HfZr5N8 (R-3m)

This crystal was modelled from Hf3N4 (Fd-3m) by replacing 83.3% of the Hf by Zr in an ordered pattern.

How was it computed?
VASP relaxed the cell in PBEsol, with PBE PAW potentials (N, Zr_sv, Hf_pv), a 520 eV cutoff, Gaussian smearing of 0.02 eV. That geometry also served for the hybrid HSE06@PBE (GPAW) and PBE (GPAW). A copy was also relaxed with the machine-learned potential PET-MAD-S 1.6.

Computing times, on virtual CPUs of a shared server
Method | k-points | One run
PBEsol (VASP) | 5×5×5 | not given
PBE (GPAW) | 5×5×5 | 8.2 min on 6 CPUs
HSE06@PBE (GPAW) | 3×3×3 | 5.2 min on 8 CPUs
PET-MAD-S 1.6 | n/a | under 1 s on 1 CPU
One run is the wall time to compute the 14-atom cell from scratch, at fixed geometry with those k-points, plus any analysis of its bands, orbitals and charges, which differs between methods.

The HSE06@PBE k-mesh misses a band edge, which was reached by a step of 0.13 eV along the PBEsol bands.

Where are the atoms?
{"space_group": "R-3m (No. 166, hexagonal axes)", "abc_angstrom": [6.421, 6.421, 15.668], "angles": [90, 90, 120], "sites": [["N", "18h", 0.1553, 0.3106, 0.0852], ["N", "6c", 0, 0, 0.2421], ["Zr", "9d", 0, 0.5, 0.5], ["Zr", "6c", 0, 0, 0.375], ["Hf", "3a", 0, 0, 0]]}

Hf has 6 N at 2.18 Å.

What is known of its stability?
At 0 K, PET-MAD-S 1.6 finds no imaginary vibration at the zone centre.

What does the calculation predict?
Property | Method and value
Band gap (eV) | PBEsol gives 0.53, HSE06@PBE gives 1.79, PBE gives 0.62
Formation energy (eV/atom) | PBEsol gives −1.685, PET-MAD-S 1.6 gives −1.869
Volume per atom (Å³) | PBEsol gives 13.32, PET-MAD-S 1.6 gives 13.46
Bulk modulus (GPa) | PET-MAD-S 1.6 gives 220
Harmonic-mean electron mass (m_e) | PBEsol gives 0.239
Harmonic-mean hole mass (m_e) | PBEsol gives 0.62

In PBEsol the gap is indirect; the valence edge is mainly N p; the conduction edge is mainly Zr d.